Relaxed structures: BaPdSb2

In BaPdSb2, every Sb atom was replaced by P, As, In or Bi. Each began in the structure of BaPdSb2, and the atoms and the lattice relaxed within its symmetry.

BaPdSb2 (Cmcm), relaxed in PBEsol (our DFT code):
{"group": "Cmcm", "cell": {"a": 4.861, "b": 18.45, "c": 4.889}, "sites": [["Ba", "4c", 0, 0.1073, 0.75], ["Pd", "4c", 0, 0.3141, 0.75], ["Sb", "4c", 0, 0.2506, 0.25], ["Sb", "4c", 0, 0.4572, 0.75]]}

BaPdSb2 (Cmcm), relaxed in vdW-DF-cx (VASP):
{"group": "Cmcm", "cell": {"a": 4.867, "b": 18.513, "c": 4.91}, "sites": [["Ba", "4c", 0, 0.1074, 0.75], ["Pd", "4c", 0, 0.314, 0.75], ["Sb", "4c", 0, 0.2508, 0.25], ["Sb", "4c", 0, 0.457, 0.75]]}

BaPdSb2 (Cmcm), relaxed in optPBE-vdW (VASP):
{"group": "Cmcm", "cell": {"a": 4.97, "b": 18.85, "c": 5.003}, "sites": [["Ba", "4c", 0, 0.1071, 0.75], ["Pd", "4c", 0, 0.3134, 0.75], ["Sb", "4c", 0, 0.2508, 0.25], ["Sb", "4c", 0, 0.4568, 0.75]]}

BaPdP2 (Cmcm), unstable to distortion according to a learned potential, relaxed in PBEsol (our DFT code):
{"group": "Cmcm", "cell": {"a": 4.58, "b": 16.513, "c": 4.298}, "sites": [["Ba", "4c", 0, 0.1039, 0.25], ["P", "4c", 0, 0.248, 0.75], ["P", "4c", 0, 0.4642, 0.25], ["Pd", "4c", 0, 0.3136, 0.25]]}

BaPdP2 (Cmcm), unstable to distortion according to a learned potential, relaxed in optPBE-vdW (VASP):
{"group": "Cmcm", "cell": {"a": 4.671, "b": 16.929, "c": 4.41}, "sites": [["Ba", "4c", 0, 0.1043, 0.25], ["P", "4c", 0, 0.2487, 0.75], ["P", "4c", 0, 0.4641, 0.25], ["Pd", "4c", 0, 0.3121, 0.25]]}

BaPdAs2 (Cmcm), relaxed in PBEsol (our DFT code):
{"group": "Cmcm", "cell": {"a": 4.659, "b": 17.172, "c": 4.547}, "sites": [["As", "4c", 0, 0.2501, 0.75], ["As", "4c", 0, 0.4611, 0.25], ["Ba", "4c", 0, 0.1059, 0.25], ["Pd", "4c", 0, 0.3141, 0.25]]}

BaPdAs2 (Cmcm), relaxed in optPBE-vdW (VASP):
{"group": "Cmcm", "cell": {"a": 4.754, "b": 17.564, "c": 4.679}, "sites": [["As", "4c", 0, 0.2508, 0.75], ["As", "4c", 0, 0.4611, 0.25], ["Ba", "4c", 0, 0.1058, 0.25], ["Pd", "4c", 0, 0.3133, 0.25]]}

BaPdAs2 (Cmcm), relaxed in HSE06 (our DFT code):
{"group": "Cmcm", "cell": {"a": 4.696, "b": 17.372, "c": 4.571}, "sites": [["As", "4c", 0, 0.2506, 0.75], ["As", "4c", 0, 0.4626, 0.25], ["Ba", "4c", 0, 0.1059, 0.25], ["Pd", "4c", 0, 0.3129, 0.25]]}

BaPdIn2 (Cmcm), relaxed in PBEsol (our DFT code):
{"group": "Cmcm", "cell": {"a": 4.567, "b": 19.902, "c": 4.793}, "sites": [["Ba", "4c", 0, 0.1117, 0.75], ["In", "4c", 0, 0.2509, 0.25], ["In", "4c", 0, 0.4589, 0.75], ["Pd", "4c", 0, 0.3231, 0.75]]}

BaPdIn2 (Cmcm), relaxed in optPBE-vdW (VASP):
{"group": "Cmcm", "cell": {"a": 4.643, "b": 20.435, "c": 4.901}, "sites": [["Ba", "4c", 0, 0.1117, 0.75], ["In", "4c", 0, 0.2507, 0.25], ["In", "4c", 0, 0.4591, 0.75], ["Pd", "4c", 0, 0.3241, 0.75]]}

BaPdIn2 (Cmcm), relaxed in r2SCAN (our DFT code):
{"group": "Cmcm", "cell": {"a": 4.683, "b": 19.917, "c": 4.854}, "sites": [["Ba", "4c", 0, 0.1108, 0.75], ["In", "4c", 0, 0.2502, 0.25], ["In", "4c", 0, 0.4585, 0.75], ["Pd", "4c", 0, 0.3214, 0.75]]}

BaPdIn2 (Cmcm), relaxed in HSE06 (our DFT code):
{"group": "Cmcm", "cell": {"a": 4.646, "b": 20.089, "c": 4.867}, "sites": [["Ba", "4c", 0, 0.1109, 0.75], ["In", "4c", 0, 0.2503, 0.25], ["In", "4c", 0, 0.4589, 0.75], ["Pd", "4c", 0, 0.322, 0.75]]}

BaPdBi2 (Cmcm), relaxed in vdW-DF-cx (VASP):
{"group": "Cmcm", "cell": {"a": 4.971, "b": 19.07, "c": 5.096}, "sites": [["Ba", "4c", 0, 0.1079, 0.75], ["Bi", "4c", 0, 0.2516, 0.25], ["Bi", "4c", 0, 0.455, 0.75], ["Pd", "4c", 0, 0.3132, 0.75]]}

BaPdBi2 (Cmcm), relaxed in optPBE-vdW (VASP):
{"group": "Cmcm", "cell": {"a": 5.071, "b": 19.443, "c": 5.196}, "sites": [["Ba", "4c", 0, 0.1073, 0.75], ["Bi", "4c", 0, 0.2518, 0.25], ["Bi", "4c", 0, 0.455, 0.75], ["Pd", "4c", 0, 0.313, 0.75]]}

BaPdAs2 (Cmcm), held on the lattice of BaPdSb2, relaxed in PBEsol (our DFT code):
{"group": "Cmcm", "cell": {"a": 4.861, "b": 18.449, "c": 4.889}, "sites": [["As", "4c", 0, 0.2517, 0.25], ["As", "4c", 0, 0.4613, 0.75], ["Ba", "4c", 0, 0.1092, 0.75], ["Pd", "4c", 0, 0.3066, 0.75]]}

BaPdAs2 (Cmcm), held on the lattice of BaPdSb2, relaxed in optPBE-vdW (VASP):
{"group": "Cmcm", "cell": {"a": 4.969, "b": 18.847, "c": 5.003}, "sites": [["As", "4c", 0, 0.2518, 0.25], ["As", "4c", 0, 0.4632, 0.75], ["Ba", "4c", 0, 0.1092, 0.75], ["Pd", "4c", 0, 0.3048, 0.75]]}

BaPdAs2 (Cmcm), held on the lattice of BaPdSb2, relaxed in r2SCAN (our DFT code):
{"group": "Cmcm", "cell": {"a": 4.947, "b": 18.643, "c": 4.94}, "sites": [["As", "4c", 0, 0.2514, 0.75], ["As", "4c", 0, 0.4657, 0.25], ["Ba", "4c", 0, 0.1091, 0.25], ["Pd", "4c", 0, 0.3005, 0.25]]}

BaPdAs2 (Cmcm), held on the lattice of BaPdSb2, relaxed in HSE06 (our DFT code):
{"group": "Cmcm", "cell": {"a": 4.887, "b": 18.636, "c": 4.933}, "sites": [["As", "4c", 0, 0.2515, 0.25], ["As", "4c", 0, 0.4659, 0.75], ["Ba", "4c", 0, 0.1091, 0.75], ["Pd", "4c", 0, 0.3005, 0.75]]}
